Relaxed structures: In2GaSb3

One point defect at a time was put into In2GaSb3: Sb vacancy (next to 4 In); Ga vacancy; Ga-on-In antisite (site 1 of 2). The perfect cell has 24 atoms. Its lattice was held, and the atoms relaxed.

A neutral Sb vacancy (next to 4 In) in In2GaSb3 (P3m1), 24-atom cell, relaxed in PBE (VASP):
{"group": "P3m1", "cell": {"a": 9.192, "c": 11.271}, "sites": [["Ga", "1c", "2/3", "1/3", 0.6727], ["Ga", "3d", 0.1637, 0.3274, 0.6621], ["In", "1a", 0, 0, 0.2576], ["In", "1b", "1/3", "2/3", 0.9859], ["In", "3d", 0.0109, 0.5054, 0.3533], ["In", "3d", 0.337, 0.1685, 0.0042], ["Sb", "1b", "1/3", "2/3", 0.729], ["Sb", "1c", "2/3", "1/3", 0.4296], ["Sb", "3d", 0.008, 0.504, 0.0945], ["Sb", "3d", 0.1526, 0.3052, 0.4206], ["Sb", "3d", 0.3295, 0.1648, 0.7457]]}

A neutral Ga vacancy in In2GaSb3 (P3m1), 24-atom cell, relaxed in PBE (VASP):
{"group": "P3m1", "cell": {"a": 9.192, "c": 11.271}, "sites": [["Ga", "3d", 0.0063, 0.5032, 0.6659], ["In", "1b", "1/3", "2/3", 0.3309], ["In", "1c", "2/3", "1/3", 0.9993], ["In", "3d", 0.1639, 0.3277, 0.9814], ["In", "3d", 0.3108, 0.1554, 0.3479], ["Sb", "1a", 0, 0, 0.4998], ["Sb", "1b", "1/3", "2/3", 0.0716], ["Sb", "1c", "2/3", "1/3", 0.7382], ["Sb", "3d", 0.161, 0.3219, 0.723], ["Sb", "3d", 0.3269, 0.1635, 0.088], ["Sb", "3d", 0.5005, 0.0009, 0.4249]]}

A neutral Ga-on-In antisite (site 1 of 2) in In2GaSb3 (P3m1), 24-atom cell, relaxed in PBE (VASP):
{"group": "P3m1", "cell": {"a": 9.192, "c": 11.271}, "sites": [["Ga", "1b", "1/3", "2/3", 0.9943], ["Ga", "1c", "2/3", "1/3", 0.6631], ["Ga", "3d", 0.1677, 0.3353, 0.67], ["In", "1a", 0, 0, 0.3421], ["In", "3d", 0.0027, 0.5014, 0.3346], ["In", "3d", 0.3333, 0.1667, 0.9944], ["Sb", "1a", 0, 0, 0.0865], ["Sb", "1b", "1/3", "2/3", 0.751], ["Sb", "1c", "2/3", "1/3", 0.4218], ["Sb", "3d", 0.0127, 0.5063, 0.0791], ["Sb", "3d", 0.1677, 0.3355, 0.4297], ["Sb", "3d", 0.3338, 0.1669, 0.7391]]}
